Relaxed structures: WMoSe3Te

The amount of P in WMoSe3Te was varied, by putting it in place of one Te atom (next to 3 W) in cells of 36 and 24 atoms. In each cell the atoms and the lattice relaxed.

P substituting for Te (next to 3 W) in WMoSe3Te (P3m1), 16.7% P, spin-polarized, relaxed in PBE+D3(BJ) (VASP):
{"group": "P31m", "cell": {"a": 5.757, "c": 25.742}, "sites": [["Mo", "1a", 0, 0, 0.368], ["Mo", "1a", 0, 0, 0.8749], ["Mo", "2b", "1/3", "2/3", 0.3682], ["Mo", "2b", "1/3", "2/3", 0.8756], ["P", "1a", 0, 0, 0.0648], ["Se", "1a", 0, 0, 0.193], ["Se", "1a", 0, 0, 0.5639], ["Se", "1a", 0, 0, 0.6937], ["Se", "2b", "1/3", "2/3", 0.1889], ["Se", "2b", "1/3", "2/3", 0.5639], ["Se", "2b", "1/3", "2/3", 0.6937], ["Se", "3c", 0, 0.6657, 0.8109], ["Se", "3c", 0, 0.6661, 0.3044], ["Se", "3c", 0, 0.6695, 0.9398], ["Te", "2b", "1/3", "2/3", 0.0529], ["Te", "3c", 0, 0.6668, 0.442], ["W", "3c", 0, 0.6667, 0.6288], ["W", "3c", 0, 0.6787, 0.1258]]}
